Relaxed structures: KMnFeAs2

In KMnFeAs2, a fraction x of the K atoms was replaced by Na. Every composition used one cell of 10 atoms with 2 of these sites, and the atoms and the lattice relaxed.

KMnFeAs2 (Cmme), spin-polarized, relaxed in PBEsol (GPAW):
{"group": "Cmme", "cell": {"a": 5.169, "b": 14.307, "c": 5.176}, "sites": [["As", "8m", 0, 0.1041, 0.2481], ["Fe", "4a", 0.25, 0, 0], ["K", "4g", 0, 0.25, 0.7504], ["Mn", "4b", 0.25, 0, 0.5]]}
